Relaxed structures: MoZrS4

Hydrostatic pressure was applied to MoZrS4. The atoms and the lattice relaxed at each pressure.

MoZrS4 (Cmmm), at 1 GPa, relaxed in r2SCAN (VASP):
{"group": "Cmmm", "cell": {"a": 8.473, "b": 8.554, "c": 3.442}, "sites": [["Mo", "2c", 0, 0.5, 0.5], ["S", "4h", 0.212, 0, 0.5], ["S", "4i", 0, 0.306, 0], ["Zr", "2a", 0, 0, 0]]}

MoZrS4 (Cmmm), at 1 GPa, relaxed in PBEsol (VASP):
{"group": "Cmmm", "cell": {"a": 8.452, "b": 8.528, "c": 3.344}, "sites": [["Mo", "2c", 0, 0.5, 0.5], ["S", "4h", 0.2154, 0, 0.5], ["S", "4i", 0, 0.303, 0], ["Zr", "2a", 0, 0, 0]]}

MoZrS4 (Cmmm), at 2 GPa, relaxed in r2SCAN (VASP):
{"group": "Cmmm", "cell": {"a": 8.45, "b": 8.527, "c": 3.429}, "sites": [["Mo", "2c", 0, 0.5, 0.5], ["S", "4h", 0.2124, 0, 0.5], ["S", "4i", 0, 0.3054, 0], ["Zr", "2a", 0, 0, 0]]}

MoZrS4 (Cmmm), at 2 GPa, relaxed in PBEsol (VASP):
{"group": "Cmmm", "cell": {"a": 8.431, "b": 8.502, "c": 3.332}, "sites": [["Mo", "2c", 0, 0.5, 0.5], ["S", "4h", 0.2157, 0, 0.5], ["S", "4i", 0, 0.3025, 0], ["Zr", "2a", 0, 0, 0]]}

MoZrS4 (Cmmm), at 3 GPa, relaxed in r2SCAN (VASP):
{"group": "Cmmm", "cell": {"a": 8.43, "b": 8.502, "c": 3.417}, "sites": [["Mo", "2c", 0, 0.5, 0.5], ["S", "4h", 0.2129, 0, 0.5], ["S", "4i", 0, 0.3048, 0], ["Zr", "2a", 0, 0, 0]]}

MoZrS4 (Cmmm), at 3 GPa, relaxed in PBEsol (VASP):
{"group": "Cmmm", "cell": {"a": 8.412, "b": 8.478, "c": 3.321}, "sites": [["Mo", "2c", 0, 0.5, 0.5], ["S", "4h", 0.216, 0, 0.5], ["S", "4i", 0, 0.302, 0], ["Zr", "2a", 0, 0, 0]]}
